Relaxed structures: MnFe3Pd3Ni

Hydrostatic pressure was applied to MnFe3Pd3Ni. The atoms and the lattice relaxed at each pressure.

MnFe3Pd3Ni (Pmm2), at 2 GPa, spin-polarized, relaxed in r2SCAN (VASP):
{"group": "Pmm2", "cell": {"a": 2.712, "b": 3.627, "c": 10.787}, "sites": [["Fe", "1a", 0, 0, 0.0044], ["Fe", "1a", 0, 0, 0.2542], ["Fe", "1a", 0, 0, 0.5024], ["Mn", "1a", 0, 0, 0.7399], ["Ni", "1d", 0.5, 0.5, 0.6197], ["Pd", "1d", 0.5, 0.5, 0.127], ["Pd", "1d", 0.5, 0.5, 0.3802], ["Pd", "1d", 0.5, 0.5, 0.8722]]}

MnFe3Pd3Ni (Pmm2), at 2 GPa, spin-polarized, relaxed in PBEsol (VASP):
{"group": "Pmm2", "cell": {"a": 2.658, "b": 3.627, "c": 10.547}, "sites": [["Fe", "1a", 0, 0, 0.0019], ["Fe", "1a", 0, 0, 0.2546], ["Fe", "1a", 0, 0, 0.5043], ["Mn", "1a", 0, 0, 0.7389], ["Ni", "1d", 0.5, 0.5, 0.6221], ["Pd", "1d", 0.5, 0.5, 0.1264], ["Pd", "1d", 0.5, 0.5, 0.381], ["Pd", "1d", 0.5, 0.5, 0.8707]]}

MnFe3Pd3Ni (Pmm2), at 4 GPa, spin-polarized, relaxed in r2SCAN (VASP):
{"group": "Pmm2", "cell": {"a": 2.702, "b": 3.616, "c": 10.746}, "sites": [["Fe", "1a", 0, 0, 0.0042], ["Fe", "1a", 0, 0, 0.254], ["Fe", "1a", 0, 0, 0.5027], ["Mn", "1a", 0, 0, 0.7399], ["Ni", "1d", 0.5, 0.5, 0.6199], ["Pd", "1d", 0.5, 0.5, 0.1269], ["Pd", "1d", 0.5, 0.5, 0.3802], ["Pd", "1d", 0.5, 0.5, 0.8721]]}

MnFe3Pd3Ni (Pmm2), at 4 GPa, spin-polarized, relaxed in PBEsol (VASP):
{"group": "Pmm2", "cell": {"a": 2.648, "b": 3.616, "c": 10.511}, "sites": [["Fe", "1a", 0, 0, 0.0016], ["Fe", "1a", 0, 0, 0.2546], ["Fe", "1a", 0, 0, 0.5046], ["Mn", "1a", 0, 0, 0.7388], ["Ni", "1d", 0.5, 0.5, 0.6223], ["Pd", "1d", 0.5, 0.5, 0.1264], ["Pd", "1d", 0.5, 0.5, 0.3811], ["Pd", "1d", 0.5, 0.5, 0.8706]]}

MnFe3Pd3Ni (Pmm2), at 8 GPa, spin-polarized, relaxed in r2SCAN (VASP):
{"group": "Pmm2", "cell": {"a": 2.682, "b": 3.595, "c": 10.672}, "sites": [["Fe", "1a", 0, 0, 0.0037], ["Fe", "1a", 0, 0, 0.2545], ["Fe", "1a", 0, 0, 0.503], ["Mn", "1a", 0, 0, 0.7395], ["Ni", "1d", 0.5, 0.5, 0.6202], ["Pd", "1d", 0.5, 0.5, 0.1269], ["Pd", "1d", 0.5, 0.5, 0.3804], ["Pd", "1d", 0.5, 0.5, 0.8718]]}

MnFe3Pd3Ni (Pmm2), at 8 GPa, spin-polarized, relaxed in PBEsol (VASP):
{"group": "Pmm2", "cell": {"a": 2.631, "b": 3.597, "c": 10.441}, "sites": [["Fe", "1a", 0, 0, 0.0011], ["Fe", "1a", 0, 0, 0.2545], ["Fe", "1a", 0, 0, 0.5052], ["Mn", "1a", 0, 0, 0.7389], ["Ni", "1d", 0.5, 0.5, 0.6225], ["Pd", "1d", 0.5, 0.5, 0.1263], ["Pd", "1d", 0.5, 0.5, 0.3812], ["Pd", "1d", 0.5, 0.5, 0.8703]]}
